Relaxed structures: Ge4Si11C

In Ge4Si11C, one Si atom in 22 (site 9 of 11) was replaced by Mg, P or Ga. All runs used one cell of 32 atoms, in which the atoms and the lattice relaxed.

Ge4Si11C (Pm), relaxed in r2SCAN:
{"group": "Pm", "cell": {"a": 6.576, "b": 3.799, "c": 12.582, "beta": 99.96}, "sites": [["C", "1b", 0.6818, 0.5, 0.5603], ["Ge", "1a", 0.1223, 0, 0.3762], ["Ge", "1a", 0.4526, 0, 0.3231], ["Ge", "1a", 0.6237, 0, 0.8755], ["Ge", "1b", 0.1857, 0.5, 0.0608], ["Si", "1a", 0.1933, 0, 0.5648], ["Si", "1a", 0.3817, 0, 0.1294], ["Si", "1a", 0.688, 0, 0.0652], ["Si", "1a", 0.8403, 0, 0.6113], ["Si", "1a", 0.928, 0, 0.8011], ["Si", "1b", 0.1212, 0.5, 0.8625], ["Si", "1b", 0.4114, 0.5, 0.6144], ["Si", "1b", 0.4396, 0.5, 0.803], ["Si", "1b", 0.6349, 0.5, 0.4033], ["Si", "1b", 0.8692, 0.5, 0.1301], ["Si", "1b", 0.9264, 0.5, 0.3191]]}

Ge4Si11C (Pm), relaxed in PBEsol:
{"group": "Pm", "cell": {"a": 6.554, "b": 3.789, "c": 12.572, "beta": 100.01}, "sites": [["C", "1a", 0.6836, 0, 0.561], ["Ge", "1a", 0.1851, 0, 0.0596], ["Ge", "1b", 0.1233, 0.5, 0.3773], ["Ge", "1b", 0.454, 0.5, 0.3231], ["Ge", "1b", 0.6237, 0.5, 0.8759], ["Si", "1a", 0.1203, 0, 0.8612], ["Si", "1a", 0.4133, 0, 0.6141], ["Si", "1a", 0.4394, 0, 0.8023], ["Si", "1a", 0.636, 0, 0.4047], ["Si", "1a", 0.8697, 0, 0.1307], ["Si", "1a", 0.9259, 0, 0.3194], ["Si", "1b", 0.1929, 0.5, 0.5664], ["Si", "1b", 0.3816, 0.5, 0.1296], ["Si", "1b", 0.6883, 0.5, 0.0653], ["Si", "1b", 0.8365, 0.5, 0.6098], ["Si", "1b", 0.9266, 0.5, 0.7996]]}

Ge4Si11C (Pm), relaxed in HSE06:
{"group": "Pm", "cell": {"a": 6.574, "b": 3.794, "c": 12.581, "beta": 99.94}, "sites": [["C", "1b", 0.6825, 0.5, 0.5606], ["Ge", "1a", 0.1219, 0, 0.376], ["Ge", "1a", 0.4528, 0, 0.3233], ["Ge", "1a", 0.6234, 0, 0.8756], ["Ge", "1b", 0.1856, 0.5, 0.0606], ["Si", "1a", 0.1935, 0, 0.5646], ["Si", "1a", 0.382, 0, 0.1295], ["Si", "1a", 0.6882, 0, 0.0653], ["Si", "1a", 0.8402, 0, 0.6113], ["Si", "1a", 0.9278, 0, 0.801], ["Si", "1b", 0.1211, 0.5, 0.8622], ["Si", "1b", 0.4121, 0.5, 0.6141], ["Si", "1b", 0.4393, 0.5, 0.8027], ["Si", "1b", 0.6351, 0.5, 0.4038], ["Si", "1b", 0.869, 0.5, 0.1302], ["Si", "1b", 0.9255, 0.5, 0.3192]]}

Mg substituting for Si (site 9 of 11) in Ge4Si11C (Pm), 1 in 22, relaxed in r2SCAN (doubtful: the cell, or its vacuum, may be too small for this result):
32
Lattice="-6.5695 3.7733 0.0217 6.5695 3.7733 -0.0217 2.2315 3.7733 -12.5396" pbc="T T T"
Si 6.289 7.546 -11.983
Ge 3.355 5.535 -11.83
Ge 3.355 9.558 -11.83
Mg 0.64 7.546 -11.498
Si -1.839 7.546 -10.871
Si 4.256 7.546 -10.935
Si 1.262 4.977 -10.751
Si 1.262 10.116 -10.751
Si 0.967 5.589 -8.505
Ge -2.161 7.546 -8.492
Ge 4.423 7.546 -8.529
Si 0.967 9.504 -8.505
Ge 2.117 7.546 -7.928
Ge 2.188 3.773 -7.676
Si -1.141 5.665 -7.478
Si 5.429 5.655 -7.5
C 5.425 5.681 -5.55
Si 2.178 7.546 -5.564
C -1.144 5.639 -5.529
Si 2.238 3.773 -5.367
Si -0.194 3.773 -4.891
Si 3.53 5.702 -4.86
Si -0.22 7.546 -4.905
Si -3.039 5.617 -4.838
Si -0.043 3.773 -2.549
Si -3.24 5.545 -2.496
Si 3.329 5.775 -2.518
Si -0.061 7.546 -2.537
Si 1.1 1.875 -1.779
Ge 4.291 3.773 -1.767
Si 1.1 5.671 -1.779
Ge -2.113 3.773 -1.441

Mg substituting for Si (site 9 of 11) in Ge4Si11C (Pm), 1 in 22, relaxed in PBEsol (doubtful: the cell, or its vacuum, may be too small for this result):
32
Lattice="-6.524 3.7717 0.0275 6.524 3.7717 -0.0275 2.2273 3.7717 -12.4792" pbc="T T T"
Si 6.241 7.543 -11.956
Ge 3.352 5.52 -11.794
Ge 3.352 9.567 -11.794
Mg 0.791 7.543 -11.341
Si 4.223 7.543 -10.885
Si -1.753 7.543 -10.846
Si 1.262 4.965 -10.704
Si 1.262 10.121 -10.704
Si 0.956 5.583 -8.468
Ge -2.142 7.543 -8.472
Ge 4.42 7.543 -8.492
Si 0.956 9.503 -8.468
Ge 2.108 7.543 -7.913
Ge 2.173 3.772 -7.615
Si 5.389 5.643 -7.457
Si -1.135 5.672 -7.43
C -1.127 5.634 -5.493
C 5.397 5.681 -5.521
Si 2.152 7.543 -5.546
Si 2.223 3.772 -5.29
Si -0.222 3.772 -4.883
Si -0.24 7.543 -4.901
Si -3.006 5.6 -4.815
Si 3.518 5.715 -4.843
Si -0.076 3.772 -2.539
Si -3.218 5.513 -2.477
Si 3.306 5.802 -2.505
Si -0.066 7.543 -2.543
Si 1.081 1.879 -1.792
Ge 4.24 3.772 -1.797
Si 1.081 5.664 -1.792
Ge -2.111 3.772 -1.335

Mg substituting for Si (site 9 of 11) in Ge4Si11C (Pm), 1 in 22, relaxed in HSE06 (doubtful: the cell, or its vacuum, may be too small for this result):
32
Lattice="-6.5632 3.7675 0.0285 6.5632 3.7675 -0.0285 2.2423 3.7675 -12.5396" pbc="T T T"
Si 6.299 7.535 -11.987
Ge 3.372 5.524 -11.837
Ge 3.372 9.546 -11.837
Mg 0.655 7.535 -11.483
Si -1.815 7.535 -10.86
Si 4.269 7.535 -10.938
Si 1.283 4.961 -10.745
Si 1.283 10.109 -10.745
Si 0.957 5.584 -8.507
Ge -2.171 7.535 -8.489
Ge 4.426 7.535 -8.531
Si 0.957 9.486 -8.507
Ge 2.118 7.535 -7.936
Ge 2.174 3.767 -7.676
Si 5.422 5.641 -7.498
Si -1.142 5.661 -7.469
C 5.428 5.67 -5.553
Si 2.181 7.535 -5.572
C -1.135 5.632 -5.524
Si 2.239 3.767 -5.366
Si -0.193 3.767 -4.889
Si 3.537 5.695 -4.866
Si -0.217 7.535 -4.905
Si -3.026 5.607 -4.837
Si -0.04 3.767 -2.55
Si -3.23 5.531 -2.497
Si 3.334 5.771 -2.525
Si -0.058 7.535 -2.539
Si 1.106 1.872 -1.785
Ge 4.288 3.767 -1.775
Si 1.106 5.663 -1.785
Ge -2.099 3.767 -1.426

P substituting for Si (site 9 of 11) in Ge4Si11C (Pm), 1 in 22, relaxed in r2SCAN:
32
Lattice="-6.5558 3.8028 0.0037 6.5558 3.8028 -0.0037 2.1922 3.8028 -12.3301" pbc="T T T"
Ge 3.284 5.721 -11.601
Ge 3.284 9.49 -11.601
P -0.002 7.606 -11.522
Si 6.541 7.606 -11.54
Si 1.048 5.705 -10.709
Si -2.148 7.606 -10.712
Si 4.407 7.606 -10.713
Si 1.048 9.506 -10.709
Si 1.009 5.726 -8.372
Si 1.009 9.485 -8.372
Ge -2.067 7.606 -8.321
Ge 4.473 7.606 -8.33
Ge 2.18 3.803 -7.726
Ge 2.194 7.606 -7.67
Si -1.077 5.698 -7.329
Si 5.479 5.711 -7.332
Si 2.211 3.803 -5.358
C -1.117 5.692 -5.398
C 5.438 5.716 -5.401
Si 2.205 7.606 -5.333
Si -0.238 3.803 -4.835
Si -3.011 5.695 -4.763
Si 3.545 5.714 -4.766
Si -0.228 7.606 -4.84
Si -0.015 3.803 -2.477
Si -0.031 7.606 -2.495
Si -3.255 5.719 -2.423
Si 3.301 5.69 -2.427
Si 1.085 1.895 -1.715
Si 1.085 5.711 -1.715
Ge -2.189 3.803 -1.562
Ge 4.377 3.803 -1.549

P substituting for Si (site 9 of 11) in Ge4Si11C (Pm), 1 in 22, relaxed in PBEsol:
32
Lattice="-6.5429 3.7922 0.0054 6.5429 3.7922 -0.0054 2.1911 3.7922 -12.3076" pbc="T T T"
Ge 3.279 5.706 -11.59
Ge 3.279 9.463 -11.59
P 0.001 7.584 -11.503
Si 6.533 7.584 -11.513
Si 1.049 5.694 -10.683
Si -2.14 7.584 -10.692
Si 4.401 7.584 -10.692
Si 1.049 9.475 -10.683
Si 1.007 5.715 -8.351
Si 1.007 9.453 -8.351
Ge -2.053 7.584 -8.303
Ge 4.477 7.584 -8.312
Ge 2.179 3.792 -7.716
Ge 2.2 7.584 -7.642
Si -1.07 5.682 -7.303
Si 5.473 5.694 -7.309
C -1.108 5.679 -5.379
C 5.435 5.697 -5.385
Si 2.202 3.792 -5.341
Si 2.197 7.584 -5.303
Si -0.252 3.792 -4.838
Si -2.994 5.681 -4.758
Si 3.548 5.696 -4.764
Si -0.245 7.584 -4.844
Si -0.019 3.792 -2.485
Si -0.035 7.584 -2.504
Si -3.248 5.706 -2.426
Si 3.295 5.671 -2.431
Si 1.081 1.889 -1.725
Si 1.081 5.695 -1.725
Ge -2.186 3.792 -1.559
Ge 4.371 3.792 -1.54

P substituting for Si (site 9 of 11) in Ge4Si11C (Pm), 1 in 22, relaxed in HSE06:
32
Lattice="-6.5508 3.8008 0.0043 6.5508 3.8008 -0.0043 2.1918 3.8008 -12.3231" pbc="T T T"
Ge 3.282 5.718 -11.599
Ge 3.282 9.485 -11.599
P -0.001 7.602 -11.516
Si 6.537 7.602 -11.532
Si 1.046 5.705 -10.7
Si -2.143 7.602 -10.705
Si 4.406 7.602 -10.704
Si 1.046 9.498 -10.7
Si 1.006 5.724 -8.364
Si 1.006 9.479 -8.364
Ge -2.061 7.602 -8.311
Ge 4.475 7.602 -8.32
Ge 2.179 3.801 -7.723
Ge 2.195 7.602 -7.662
Si -1.074 5.695 -7.314
Si 5.477 5.707 -7.318
Si 2.209 3.801 -5.354
C -1.112 5.69 -5.388
C 5.439 5.712 -5.393
Si 2.203 7.602 -5.326
Si -0.247 3.801 -4.839
Si -3.002 5.692 -4.763
Si 3.548 5.71 -4.767
Si -0.238 7.602 -4.846
Si -0.016 3.801 -2.483
Si -0.032 7.602 -2.502
Si -3.252 5.716 -2.426
Si 3.298 5.686 -2.43
Si 1.083 1.894 -1.721
Si 1.083 5.708 -1.721
Ge -2.187 3.801 -1.56
Ge 4.374 3.801 -1.548

Ga substituting for Si (site 9 of 11) in Ge4Si11C (Pm), 1 in 22, relaxed in r2SCAN:
32
Lattice="-6.5702 3.8007 -0.0015 6.5702 3.8007 0.0015 2.1872 3.8007 -12.4475" pbc="T T T"
Ge 3.269 5.689 -11.687
Ga 0.017 7.601 -11.665
Ge 3.269 9.514 -11.687
Si 6.575 7.601 -11.635
Si 1.043 5.684 -10.81
Si -2.157 7.601 -10.818
Si 4.41 7.601 -10.836
Si 1.043 9.519 -10.81
Si 1.007 5.69 -8.48
Si 1.007 9.513 -8.48
Ge -2.123 7.601 -8.43
Ge 4.452 7.601 -8.431
Ge 2.162 7.601 -7.764
Ge 2.167 3.801 -7.739
Si -1.095 5.701 -7.423
Si 5.475 5.701 -7.421
C -1.13 5.703 -5.476
C 5.441 5.699 -5.474
Si 2.222 3.801 -5.414
Si 2.222 7.601 -5.421
Si -0.186 3.801 -4.837
Si -3.027 5.706 -4.804
Si 3.543 5.696 -4.803
Si -0.196 7.601 -4.832
Si -0.041 3.801 -2.488
Si -3.251 5.698 -2.466
Si 3.319 5.705 -2.464
Si -0.04 7.601 -2.472
Si 1.096 1.902 -1.708
Si 1.096 5.699 -1.708
Ge -2.201 3.801 -1.578
Ge 4.364 3.801 -1.549

Ga substituting for Si (site 9 of 11) in Ge4Si11C (Pm), 1 in 22, relaxed in PBEsol:
32
Lattice="-6.5522 3.7914 0.0023 6.5522 3.7914 -0.0023 2.1883 3.7914 -12.4321" pbc="T T T"
Ge 3.266 5.673 -11.682
Ga 0.031 7.583 -11.651
Ge 3.266 9.493 -11.682
Si 6.563 7.583 -11.621
Si 1.048 5.67 -10.79
Si -2.138 7.583 -10.801
Si 4.403 7.583 -10.824
Si 1.048 9.496 -10.79
Si 1.005 5.675 -8.464
Si 1.005 9.491 -8.464
Ge -2.102 7.583 -8.417
Ge 4.453 7.583 -8.421
Ge 2.172 3.791 -7.721
Ge 2.164 7.583 -7.747
Si -1.084 5.687 -7.398
Si 5.468 5.688 -7.4
C -1.115 5.689 -5.458
C 5.438 5.685 -5.461
Si 2.213 3.791 -5.391
Si 2.213 7.583 -5.399
Si -0.202 3.791 -4.845
Si -3.005 5.692 -4.802
Si 3.547 5.682 -4.804
Si -0.212 7.583 -4.838
Si -0.045 3.791 -2.5
Si -3.244 5.684 -2.47
Si 3.308 5.69 -2.472
Si -0.045 7.583 -2.482
Si 1.091 1.898 -1.717
Si 1.091 5.685 -1.717
Ge -2.198 3.791 -1.574
Ge 4.349 3.791 -1.546

Ga substituting for Si (site 9 of 11) in Ge4Si11C (Pm), 1 in 22, relaxed in HSE06:
32
Lattice="-6.5614 3.7966 -0.0021 6.5614 3.7966 0.0021 2.1832 3.7966 -12.4667" pbc="T T T"
Ge 3.264 5.684 -11.71
Ga 0.025 7.593 -11.695
Si 6.563 7.593 -11.655
Ge 3.264 9.503 -11.71
Si 1.038 5.67 -10.816
Si -2.156 7.593 -10.823
Si 4.404 7.593 -10.849
Si 1.038 9.516 -10.816
Si 1 5.683 -8.49
Si 1 9.504 -8.49
Ge -2.117 7.593 -8.437
Ge 4.447 7.593 -8.441
Ge 2.156 7.593 -7.775
Ge 2.163 3.797 -7.747
Si -1.094 5.693 -7.423
Si 5.468 5.696 -7.421
C -1.124 5.697 -5.48
C 5.438 5.693 -5.478
Si 2.22 3.797 -5.425
Si 2.22 7.593 -5.432
Si -0.188 3.797 -4.845
Si -3.019 5.701 -4.815
Si 3.542 5.689 -4.813
Si -0.198 7.593 -4.84
Si -0.042 3.797 -2.498
Si -3.248 5.693 -2.479
Si 3.313 5.696 -2.477
Si -0.042 7.593 -2.48
Si 1.094 1.9 -1.716
Si 1.094 5.693 -1.716
Ge -2.203 3.797 -1.589
Ge 4.356 3.797 -1.55
